Magnetic moments of Ca4V2O9 (P63/m)

The starting structure is that of Ba4Ta2O9 (P63/m), with Ta replaced by V, and Ba replaced by Ca.

Method
VASP relaxed the atoms and the lattice in PBE+U, with PBE PAW potentials (O, Ca_pv, V_pv), a 520 eV cutoff, Gaussian smearing of 0.05 eV, U = 3.25 eV on V d and 5×5×2 k-points along the computed cell's own vectors. r2SCAN was run once at that geometry, with no U, from the same starting spins. The spins are collinear and spin–orbit coupling is left out, so no moment has an orbital part. An atom's moment is the part within a sphere round it, so the atoms' moments needn't add up to the cell's.

Computing times, on virtual CPUs of a shared Intel Xeon server
Method | k-points | Work | Runs | Total CPU time
PBE+U (VASP) | 5×5×2 | 1 cell of 30 atoms, relaxed | 4 | 2.5 h
r2SCAN (VASP) | 5×5×2 | 1 cell of 30 atoms, fixed geometry | 1 | 77 min
A total includes any relaxation, mostly from another method's geometry, and further runs for band edges, spin states, other properties or references, whose cells and meshes can differ.

The PBE+U formation energy is against the pure elements, each relaxed by the same method but with no U on V. It includes the fitted corrections of Wang et al. (2021) that the Materials Project uses: −0.687 eV for each O and −1.700 eV for each V. In a test on known compounds, such values lay typically 0.05 eV per atom from measured enthalpies, and over 0.18 in one case of ten. It doesn't show whether the crystal is stable against other compounds.

Results
Net spin moment of the 30-atom cell: PBE+U gives 0.00 μB, r2SCAN gives 0.00 μB
Formation energy: PBE+U gives −3.018 eV/atom
Volume: PBE+U gives 13.23 Å³ per atom

In PBE+U the state given has no atom with a moment of 0.1 μB or more, and a gap at the computed k-points. Its spins started with sizes of 3 μB on V. The crystal was first relaxed from a start with parallel spins, and two other patterns of signs were then tried at that geometry. Both ended with much the same moments as the first. An order that wasn't tried may lie lower. The relaxation kept the symmetry of the atoms and their starting spins. Any distortions of under 0.02 Å were then averaged out.

Structure
The crystal is hexagonal (P63/m). Its 30-atom cell in POSCAR format:
Ca4V2O9
1.0
5.5428 0 0
-2.7714 4.8002 0
0 0 14.9173
O Ca V
18 8 4
Direct
0.9688 0.4032 0.25
0.5968 0.5656 0.25
0.4344 0.0312 0.25
0.0312 0.5968 0.75
0.4032 0.4344 0.75
0.5656 0.9688 0.75
0.3535 0.2751 0.1007
0.7249 0.0784 0.1007
0.9216 0.6465 0.1007
0.6465 0.7249 0.6007
0.2751 0.9216 0.6007
0.0784 0.3535 0.6007
0.6465 0.7249 0.8993
0.2751 0.9216 0.8993
0.0784 0.3535 0.8993
0.3535 0.2751 0.3993
0.7249 0.0784 0.3993
0.9216 0.6465 0.3993
0 0 0.25
0 0 0.75
0.3333 0.6667 0.1433
0.6667 0.3333 0.6433
0.6667 0.3333 0.8567
0.3333 0.6667 0.3567
0 0 0
0 0 0.5
0.3333 0.6667 0.8469
0.6667 0.3333 0.3469
0.6667 0.3333 0.1531
0.3333 0.6667 0.6531

Spin moments in μB, in the same order of atoms:
PBE+U: 0.00 0.00 0.00 0.00 0.00 0.00 0.00 0.00 0.00 0.00 0.00 0.00 0.00 0.00 0.00 0.00 0.00 0.00 0.00 0.00 0.00 0.00 0.00 0.00 0.00 0.00 0.00 0.00 0.00 0.00
r2SCAN: 0.00 0.00 0.00 0.00 0.00 0.00 0.00 0.00 0.00 0.00 0.00 0.00 0.00 0.00 0.00 0.00 0.00 0.00 0.00 0.00 0.00 0.00 0.00 0.00 0.00 0.00 0.00 0.00 0.00 0.00